Relaxed structures: Ti3Zn2Ga

In Ti3Zn2Ga, every Ga atom was replaced by Al, Cd or In. Each began in the structure of Ti3Zn2Ga, and the atoms and the lattice relaxed within its symmetry.

Ti3Zn2Ga (Cmmm), relaxed in SOGGA (VASP):
{"group": "Cmmm", "cell": {"a": 3.946, "b": 11.845, "c": 3.8}, "sites": [["Ga", "2c", 0, 0.5, 0.5], ["Ti", "2a", 0, 0, 0], ["Ti", "4i", 0, 0.3336, 0], ["Zn", "4j", 0, 0.1686, 0.5]]}

Ti3Zn2Ga (Cmmm), relaxed in r2SCAN+D3(BJ) (our DFT code):
{"group": "Cmmm", "cell": {"a": 3.972, "b": 11.921, "c": 3.787}, "sites": [["Ga", "2c", 0, 0.5, 0.5], ["Ti", "2a", 0, 0, 0], ["Ti", "4i", 0, 0.3336, 0], ["Zn", "4j", 0, 0.1686, 0.5]]}

Ti3Zn2Ga (Cmmm), relaxed in HSE06 (our DFT code):
{"group": "Cmmm", "cell": {"a": 4.016, "b": 12.065, "c": 3.822}, "sites": [["Ga", "2c", 0, 0.5, 0.5], ["Ti", "2a", 0, 0, 0], ["Ti", "4i", 0, 0.3341, 0], ["Zn", "4j", 0, 0.1686, 0.5]]}

Ti3Zn2Ga (Cmmm), relaxed in LDA (CP2K):
{"group": "Cmmm", "cell": {"a": 3.905, "b": 11.719, "c": 3.79}, "sites": [["Ga", "2c", 0, 0.5, 0.5], ["Ti", "2a", 0, 0, 0], ["Ti", "4i", 0, 0.3336, 0], ["Zn", "4j", 0, 0.169, 0.5]]}

Ti3Zn2Al (Cmmm), relaxed in PBEsol (our DFT code):
{"group": "Cmmm", "cell": {"a": 3.933, "b": 11.809, "c": 3.906}, "sites": [["Al", "2c", 0, 0.5, 0.5], ["Ti", "2a", 0, 0, 0], ["Ti", "4i", 0, 0.3321, 0], ["Zn", "4j", 0, 0.1666, 0.5]]}

Ti3Zn2Al (Cmmm), relaxed in SOGGA (VASP):
{"group": "Cmmm", "cell": {"a": 3.924, "b": 11.783, "c": 3.9}, "sites": [["Al", "2c", 0, 0.5, 0.5], ["Ti", "2a", 0, 0, 0], ["Ti", "4i", 0, 0.3321, 0], ["Zn", "4j", 0, 0.1667, 0.5]]}

Ti3Zn2Al (Cmmm), relaxed in r2SCAN+D3(BJ) (our DFT code):
{"group": "Cmmm", "cell": {"a": 3.947, "b": 11.854, "c": 3.882}, "sites": [["Al", "2c", 0, 0.5, 0.5], ["Ti", "2a", 0, 0, 0], ["Ti", "4i", 0, 0.3321, 0], ["Zn", "4j", 0, 0.1661, 0.5]]}

Ti3Zn2Al (Cmmm), relaxed in HSE06 (our DFT code):
{"group": "Cmmm", "cell": {"a": 3.999, "b": 12.041, "c": 3.894}, "sites": [["Al", "2c", 0, 0.5, 0.5], ["Ti", "2a", 0, 0, 0], ["Ti", "4i", 0, 0.3328, 0], ["Zn", "4j", 0, 0.1665, 0.5]]}

Ti3Zn2Cd (Cmmm), spin-polarized, relaxed in SOGGA (VASP):
{"group": "Cmmm", "cell": {"a": 3.99, "b": 11.929, "c": 3.976}, "sites": [["Cd", "2c", 0, 0.5, 0.5], ["Ti", "2a", 0, 0, 0], ["Ti", "4i", 0, 0.3288, 0], ["Zn", "4j", 0, 0.1696, 0.5]]}

Ti3Zn2Cd (Cmmm), spin-polarized, relaxed in r2SCAN+D3(BJ) (our DFT code):
{"group": "Cmmm", "cell": {"a": 4.003, "b": 11.969, "c": 4.031}, "sites": [["Cd", "2c", 0, 0.5, 0.5], ["Ti", "2a", 0, 0, 0], ["Ti", "4i", 0, 0.3291, 0], ["Zn", "4j", 0, 0.1702, 0.5]]}

Ti3Zn2Cd (Cmmm), spin-polarized, relaxed in HSE06 (our DFT code):
{"group": "Cmmm", "cell": {"a": 4.013, "b": 12.001, "c": 4.155}, "sites": [["Cd", "2c", 0, 0.5, 0.5], ["Ti", "2a", 0, 0, 0], ["Ti", "4i", 0, 0.3295, 0], ["Zn", "4j", 0, 0.1704, 0.5]]}

Ti3Zn2In (Cmmm), spin-polarized, relaxed in PBEsol (our DFT code):
{"group": "Cmmm", "cell": {"a": 4.004, "b": 12.006, "c": 4.003}, "sites": [["In", "2c", 0, 0.5, 0.5], ["Ti", "2a", 0, 0, 0], ["Ti", "4i", 0, 0.3289, 0], ["Zn", "4j", 0, 0.1715, 0.5]]}

Ti3Zn2In (Cmmm), spin-polarized, relaxed in SOGGA (VASP):
{"group": "Cmmm", "cell": {"a": 3.992, "b": 11.97, "c": 3.998}, "sites": [["In", "2c", 0, 0.5, 0.5], ["Ti", "2a", 0, 0, 0], ["Ti", "4i", 0, 0.329, 0], ["Zn", "4j", 0, 0.1714, 0.5]]}

Ti3Zn2In (Cmmm), spin-polarized, relaxed in r2SCAN+D3(BJ) (our DFT code):
{"group": "Cmmm", "cell": {"a": 3.991, "b": 11.949, "c": 4.107}, "sites": [["In", "2c", 0, 0.5, 0.5], ["Ti", "2a", 0, 0, 0], ["Ti", "4i", 0, 0.3286, 0], ["Zn", "4j", 0, 0.1721, 0.5]]}

Ti3Zn2In (Cmmm), spin-polarized, relaxed in HSE06 (our DFT code):
{"group": "Cmmm", "cell": {"a": 3.988, "b": 11.904, "c": 4.26}, "sites": [["In", "2c", 0, 0.5, 0.5], ["Ti", "2a", 0, 0, 0], ["Ti", "4i", 0, 0.3295, 0], ["Zn", "4j", 0, 0.1722, 0.5]]}

Ti3Zn2In (Cmmm), spin-polarized, relaxed in LDA (CP2K):
{"group": "Cmmm", "cell": {"a": 3.953, "b": 11.853, "c": 3.983}, "sites": [["In", "2c", 0, 0.5, 0.5], ["Ti", "2a", 0, 0, 0], ["Ti", "4i", 0, 0.3288, 0], ["Zn", "4j", 0, 0.1719, 0.5]]}

Ti3Zn2Cd (Cmmm), held on the lattice of Ti3Zn2Ga, spin-polarized, relaxed in r2SCAN (our DFT code):
{"group": "Cmmm", "cell": {"a": 4.005, "b": 12.018, "c": 3.807}, "sites": [["Cd", "2c", 0, 0.5, 0.5], ["Ti", "2a", 0, 0, 0], ["Ti", "4i", 0, 0.3283, 0], ["Zn", "4j", 0, 0.1687, 0.5]]}

Ti3Zn2Cd (Cmmm), held on the lattice of Ti3Zn2Ga, spin-polarized, relaxed in PBEsol (our DFT code):
{"group": "Cmmm", "cell": {"a": 3.956, "b": 11.874, "c": 3.809}, "sites": [["Cd", "2c", 0, 0.5, 0.5], ["Ti", "2a", 0, 0, 0], ["Ti", "4i", 0, 0.3283, 0], ["Zn", "4j", 0, 0.1688, 0.5]]}

Ti3Zn2Cd (Cmmm), held on the lattice of Ti3Zn2Ga, spin-polarized, relaxed in SOGGA (VASP):
{"group": "Cmmm", "cell": {"a": 3.947, "b": 11.845, "c": 3.799}, "sites": [["Cd", "2c", 0, 0.5, 0.5], ["Ti", "2a", 0, 0, 0], ["Ti", "4i", 0, 0.3284, 0], ["Zn", "4j", 0, 0.1688, 0.5]]}

Ti3Zn2Cd (Cmmm), held on the lattice of Ti3Zn2Ga, spin-polarized, relaxed in r2SCAN+D3(BJ) (our DFT code):
{"group": "Cmmm", "cell": {"a": 3.972, "b": 11.921, "c": 3.787}, "sites": [["Cd", "2c", 0, 0.5, 0.5], ["Ti", "2a", 0, 0, 0], ["Ti", "4i", 0, 0.3283, 0], ["Zn", "4j", 0, 0.1688, 0.5]]}

Ti3Zn2Cd (Cmmm), held on the lattice of Ti3Zn2Ga, spin-polarized, relaxed in HSE06 (our DFT code):
{"group": "Cmmm", "cell": {"a": 4.017, "b": 12.063, "c": 3.822}, "sites": [["Cd", "2c", 0, 0.5, 0.5], ["Ti", "2a", 0, 0, 0], ["Ti", "4i", 0, 0.3286, 0], ["Zn", "4j", 0, 0.1685, 0.5]]}
